Monoclinic Cd4NiO5 from first principles

This crystal was built from Mg4NiO5 (C2/m) by replacing Mg by Cd.

We optimised the atoms and lattice with plane-wave r2SCAN, keeping the symmetry. We then ran the hybrid HSE06 on the result. For comparison we relaxed it with PBEsol.

Computing times, on virtual CPUs of a shared AMD EPYC server
Method | k-points | One run
r2SCAN | 12×12×12 | 3.8 min on 16 CPUs
PBEsol | 12×12×12 | 4.9 min on 6 CPUs
r2SCAN+rVV10 | 12×12×12 | 2.5 min on 6 CPUs
HSE06 | 6×6×6 | 1.7 min on 8 CPUs
PBEsol+DMFT (w2dynamics) | 12×12×12 | not given
One run is the wall time to compute the 10-atom cell from scratch, at fixed geometry with those k-points, plus any analysis of its bands, orbitals and charges, which differs between methods. DMFT's k-points and times are for primitive cells, which can have fewer atoms, and one run covers its bands and all the iterations of its loop.

The density of states is a broadened average over interpolated bands, and can be 20% or more from the value at the Fermi level itself. Bulk Cd4NiO5 was computed with parallel spins. At its relaxed geometry under PBEsol, the lower of two antiparallel starts ends within 15 meV per magnetic atom, so the true order is left open.

The crystal is monoclinic (C2/m). Its primitive cell in fractional coordinates:
a, b, c = 3.248, 5.641, 7.293 Å; α, β, γ = 75.17°, 102.87°, 106.73°
O 0 0.5 0.5
O 0.8089 0.8996 0.7181
O 0.1911 0.1004 0.2819
O 0.5893 0.266 0.9126
O 0.4107 0.734 0.0874
Cd 0.8011 0.4084 0.1939
Cd 0.1989 0.5916 0.8061
Cd 0.6014 0.8071 0.3957
Cd 0.3986 0.1929 0.6043
Ni 0 0 0

Property | r2SCAN | HSE06 | PBEsol
Band gap (eV) | 0.06 | 1.14 | 0.00
Formation energy (eV/atom) | −1.182 | n/a | −0.921
Spin moment per atom (μB) | 0.20 | 0.20 | 0.20
Volume per atom (Å³) | 12.21 | n/a | 12.05
Density of states within 0.4 eV of E_F (states/eV per atom) | n/a | n/a | 0.34

The r2SCAN gap is so narrow that the bands may be crossed or inverted. Dynamical mean-field theory (PBEsol+DMFT in w2dynamics; U = 8.9 eV and J = 0.93 eV on Ni d; a static U of 8 eV on O p) describes the paramagnet at 600 K. Such results depend on U and J, and a gap is typically 0.6 eV off. The paramagnet is an insulator, whose gap is set by a wide band with few states. It has a gap of about 1.6 eV and unscreened d moments of up to 1.9 μB.

The measured optical gap is 2.6 eV (Das et al., 2019; on samples of about this composition whose sites are disordered; an optical onset is not the band gap), while HSE06 gives 1.14 eV.

At 0 K, r2SCAN finds no imaginary vibration at the zone centre.